RuCo3Ni3Zn (Fmm2)

This crystal was built from RuNi6Zn (P4/mmm) by replacing 50% of the Ni by Co in an ordered pattern.

Method
VASP relaxed the cell in PBEsol, with PBE PAW potentials (Co, Ni, Zn, Ru_pv), a 450 eV cutoff, Gaussian smearing of 0.1 eV. That geometry also served for r2SCAN (VASP). A copy was also relaxed with the machine-learned potential MACE-MPA-0.

Computing times, on virtual CPUs of a shared Intel Xeon server
Method | k-points | One run
PBEsol (VASP) | 6×6×6 | 4.4 min on 16 CPUs
r2SCAN (VASP) | 6×6×6 | 13 min on 16 CPUs
SCAN+rVV10 (VASP) | 6×6×6 | 16 min on 16 CPUs
MACE-MPA-0 | n/a | under 1 s on 1 CPU
One run is the wall time to compute the 16-atom cell from scratch, at fixed geometry with those k-points, plus any analysis of its bands, orbitals and charges, which differs between methods.

The spins were started parallel, and another order may lie lower.

Structure
The crystal is orthorhombic (Fmm2). Its primitive cell in POSCAR format:
RuCo3Ni3Zn
1.0
-3.5328 3.5354 0
-3.5328 -3.5354 0
3.5328 0 7.0092
Co Ni Zn Ru
6 6 2 2
Direct
0.9993 0.9993 0.9987
0.7507 0.7507 0.5013
0.3746 0.8711 0.2457
0.8711 0.3746 0.2457
0.1236 0.1236 0.754
0.6304 0.6304 0.754
0.4997 0.4997 0.9993
0.2499 0.2499 0.4998
0.6236 0.1268 0.7504
0.1268 0.6236 0.7504
0.8763 0.8763 0.2499
0.3736 0.3736 0.2499
0.2499 0.7499 0.4999
0.7499 0.2499 0.4999
0.0003 0.5003 0.0005
0.5003 0.0003 0.0005

Properties
Formation energy (eV/atom): PBEsol gives 0.038, MACE-MPA-0 gives 0.038
Spin moment per atom (μB): PBEsol gives 0.50, r2SCAN gives 1.00
Volume per atom (Å³): PBEsol gives 10.94, MACE-MPA-0 gives 11.70
Bulk modulus (GPa): MACE-MPA-0 gives 191

It has no band gap in PBEsol, and the states at the Fermi level are mainly Co d and Ni d. In Quantum ESPRESSO, PBEsol gives a spin moment per atom of 0.58 μB.

Stability
At 0 K, MACE-MPA-0 finds no imaginary vibration in a supercell of 64 atoms. In PBEsol it is unstable against its elements.